Crystal record: Y6Ga2O (Fm-3m)

Y6Ga2O was built from Y6In2O (Fm-3m) by replacing In by Ga.

The geometry is from r2SCAN (VASP, 520 eV cutoff) under symmetry constraints. Single-point runs followed with the hybrid HSE06 (VASP). Values from PBEsol (VASP) and the machine-learned potential MACE-MPA-0 follow a separate relaxation.

Computing times, on virtual CPUs of a shared Intel Xeon server
Method | k-points | One run
r2SCAN (VASP) | 6×6×6 | 3.5 min on 2 CPUs
PBEsol (VASP) | 6×6×6 | 2.7 min on 1 CPU
TM (VASP) | 6×6×6 | 2.2 min on 4 CPUs
LAK (VASP) | 6×6×6 | 3.5 min on 8 CPUs
HSE06 (VASP) | 6×6×6 | 29 min on 16 CPUs
MACE-MPA-0 | n/a | under 1 s on 1 CPU
One run is the wall time to compute the 9-atom cell from scratch, at fixed geometry with those k-points, plus any analysis of its bands, orbitals and charges, which differs between methods. HSE06 (VASP) takes its exact exchange from every second k-point along each axis.

HSE06 tends to make a metal's bands too wide and its moments too large, so a GGA is often nearer to measurement. The density of states is a broadened average over interpolated bands, and can be 20% or more from the value at the Fermi level itself.

{"space_group": "Fm-3m (No. 225)", "abc_angstrom": [9.49, 9.49, 9.49], "angles": [90, 90, 90], "sites": [["O", "4a", 0, 0, 0], ["Y", "24e", 0, 0, 0.2476], ["Ga", "8c", 0.25, 0.25, 0.25]]}

Property | r2SCAN | HSE06 | PBEsol | MACE-MPA-0
Formation energy (eV/atom) | −0.947 | n/a | −0.918 | −0.880
Volume per atom (Å³) | 23.74 | n/a | 22.87 | 24.07
Bulk modulus (GPa) | 66 | n/a | 68 | 63
Density of states at E_F (states/eV per atom) | 0.88 | 0.67 | 0.79 | n/a
Shear modulus (GPa) | 33 | n/a | 37 | 31
Debye temperature from elasticity (K) | 287 | n/a | 302 | 281
Highest phonon at Γ (cm⁻¹) | n/a | n/a | 396 | 287

It has no band gap in r2SCAN, and the states at the Fermi level are mainly Y d. It has none in HSE06 either.

At 0 K, PBEsol finds no imaginary vibration at the zone centre, though MACE-MPA-0 finds a vibration that is very soft or unstable.